Monoclinic InBiSb2S3Te3 from first principles

InBiSb2S3Te3 was derived from Bi2Sb2S3Te3 (Pm; itself made from Bi2Te3 by substitution) by replacing 50% of the Bi by Sc in an ordered pattern, then replacing Sc by In.

VASP relaxed the cell in r2SCAN+D3(BJ), with PBE PAW potentials (S, In_d, Sb, Te, Bi_d), a 450 eV cutoff, Gaussian smearing of 0.02 eV. That geometry also served for the hybrid HSE06+D3(BJ) (VASP). A copy was also relaxed with rev-vdW-DF2 (VASP).

Computing times, on virtual CPUs of a shared Intel Xeon server
Method | k-points | One run
r2SCAN+D3(BJ) (VASP) | 4×6×3 | 4 min on 2 CPUs
rev-vdW-DF2 (VASP) | 4×6×3 | 2.1 min on 4 CPUs
r2SCAN (VASP) | 4×6×3 | 7.3 min on 2 CPUs
mTASK (VASP) | 4×6×3 | 31 min on 1 CPU
HSE06+D3(BJ) (VASP) | 2×3×2 | 7.4 min on 6 CPUs
HSE06+BSE (VASP) | 4×7×3 | 47 min on 16 CPUs
One run is the wall time to compute the 10-atom cell from scratch, at fixed geometry with those k-points, plus any analysis of its bands, orbitals and charges, which differs between methods. The time of a method with +BSE in its name includes its semilocal bands and screening, but not the run whose gap it borrows.

Spin-orbit coupling is left out of the properties listed below, though the crystal holds Bi, Sb and Te. The formation energy's elemental references include the S8 molecule. Optical values are for the mean permittivity over polarisations, from direct transitions, broadened by 0.1 eV or more, and lack excitons, local fields and phonons. They have a k-mesh of their own (6×8×4), which can leave them a few per cent off. For HSE06+D3(BJ) they come from the transitions of r2SCAN+D3(BJ), all moved by the difference between the direct gaps, which can jump by a few tenths of an eV where that gap changes its k-point or its bands. The onset of absorption is not the band gap. In tests on known crystals, it was typically 23% too low in PBEsol and 8% too low in r2SCAN, but 9% too high with the hybrid HSE06.

The crystal is monoclinic (Pm). Its primitive cell in fractional coordinates:
a, b, c = 7.007, 4.085, 10.394 Å; α, β, γ = 90°, 104.53°, 90°
S 0.9993 0 0.9787
S 0.2098 0 0.688
S 0.299 0.5 0.3408
Sb 0.5781 0 0.8037
Sb 0.4023 0 0.2059
Te 0.8156 0 0.3577
Te 0.485 0.5 0.0052
Te 0.6959 0.5 0.634
In 0.0881 0.5 0.8122
Bi 0.9269 0.5 0.1738

At 0 K, the machine-learned potential PET-MAD-S 1.6+D3(BJ) finds a vibration that is very soft or unstable.

Property | Method and value
Band gap (eV) | r2SCAN+D3(BJ) gives 0.38, HSE06+D3(BJ) gives 0.58, rev-vdW-DF2 gives 0.21
Formation energy (eV/atom) | r2SCAN+D3(BJ) gives −0.310, rev-vdW-DF2 gives −0.278
Volume per atom (Å³) | r2SCAN+D3(BJ) gives 28.80, rev-vdW-DF2 gives 28.73
Onset of strong absorption (10 per μm), in eV | r2SCAN+D3(BJ) gives 1.27, HSE06+D3(BJ) gives 1.44, rev-vdW-DF2 gives 1.01

In r2SCAN+D3(BJ) the gap is indirect; the valence edge is mainly Te p and S p.